Relaxed structures: Ta5Nb

Biaxial strain was applied to Ta5Nb in the (001) plane. Positive strain is tensile. Indices refer to the conventional cell of the ordered crystal (P2/m). On the cubic axes of the simpler crystal in which Nb and Ta aren't told apart, (001) is of the type {211}. The atoms and the rest of the lattice relaxed, so that the only stress is the imposed one.

Ta5Nb (P2/m), relaxed in r2SCAN (VASP):
{"group": "P2/m", "cell": {"a": 2.866, "b": 4.677, "c": 8.103, "beta": 90.11}, "sites": [["Nb", "1c", 0, 0, 0.5], ["Ta", "1b", 0, 0.5, 0], ["Ta", "2m", 0.3237, 0, 0.1667], ["Ta", "2n", 0.3149, 0.5, 0.6666]]}

Ta5Nb (P2/m), +0.5% biaxial strain in the (001) plane, relaxed in r2SCAN (VASP):
{"group": "P2/m", "cell": {"a": 2.879, "b": 4.702, "c": 8.059, "beta": 90.16}, "sites": [["Nb", "1c", 0, 0, 0.5], ["Ta", "1b", 0, 0.5, 0], ["Ta", "2m", 0.3227, 0, 0.1669], ["Ta", "2n", 0.3153, 0.5, 0.6666]]}

Ta5Nb (P2/m), +0.5% biaxial strain in the (001) plane, relaxed in PBEsol (VASP):
{"group": "P2/m", "cell": {"a": 2.857, "b": 4.655, "c": 8.005, "beta": 90.0}, "sites": [["Nb", "1c", 0, 0, 0.5], ["Ta", "1b", 0, 0.5, 0], ["Ta", "2m", 0.3248, 0, 0.8331], ["Ta", "2n", 0.3174, 0.5, 0.3333]]}

Ta5Nb (P2/m), +1% biaxial strain in the (001) plane, relaxed in r2SCAN (VASP):
{"group": "P2/m", "cell": {"a": 2.894, "b": 4.725, "c": 8.016, "beta": 90.19}, "sites": [["Nb", "1c", 0, 0, 0.5], ["Ta", "1b", 0, 0.5, 0], ["Ta", "2m", 0.3217, 0, 0.167], ["Ta", "2n", 0.3155, 0.5, 0.6666]]}

Ta5Nb (P2/m), +1% biaxial strain in the (001) plane, relaxed in PBEsol (VASP):
{"group": "P2/m", "cell": {"a": 2.871, "b": 4.678, "c": 7.96, "beta": 90.03}, "sites": [["Nb", "1c", 0, 0, 0.5], ["Ta", "1b", 0, 0.5, 0], ["Ta", "2m", 0.3239, 0, 0.1671], ["Ta", "2n", 0.3175, 0.5, 0.6667]]}

Ta5Nb (P2/m), +1.5% biaxial strain in the (001) plane, relaxed in r2SCAN (VASP):
{"group": "P2/m", "cell": {"a": 2.908, "b": 4.748, "c": 7.971, "beta": 90.23}, "sites": [["Nb", "1c", 0, 0, 0.5], ["Ta", "1b", 0, 0.5, 0], ["Ta", "2m", 0.3207, 0, 0.1672], ["Ta", "2n", 0.3159, 0.5, 0.6666]]}

Ta5Nb (P2/m), +1.5% biaxial strain in the (001) plane, relaxed in PBEsol (VASP):
{"group": "P2/m", "cell": {"a": 2.885, "b": 4.701, "c": 7.912, "beta": 90.06}, "sites": [["Nb", "1c", 0, 0, 0.5], ["Ta", "1b", 0, 0.5, 0], ["Ta", "2m", 0.3231, 0, 0.1672], ["Ta", "2n", 0.318, 0.5, 0.6667]]}

Ta5Nb (P2/m), +1.5% biaxial strain in the (001) plane, other dimensions held, relaxed in r2SCAN (VASP):
{"group": "P2/m", "cell": {"a": 2.908, "b": 4.748, "c": 8.102, "beta": 90.11}, "sites": [["Nb", "1c", 0, 0, 0.5], ["Ta", "1b", 0, 0.5, 0], ["Ta", "2m", 0.3222, 0, 0.1669], ["Ta", "2n", 0.3155, 0.5, 0.6667]]}

Ta5Nb (P2/m), +1.5% biaxial strain in the (001) plane, other dimensions held, relaxed in PBEsol (VASP):
{"group": "P2/m", "cell": {"a": 2.885, "b": 4.701, "c": 8.048, "beta": 90.04}, "sites": [["Nb", "1c", 0, 0, 0.5], ["Ta", "1b", 0, 0.5, 0], ["Ta", "2m", 0.3241, 0, 0.8331], ["Ta", "2n", 0.3173, 0.5, 0.3332]]}
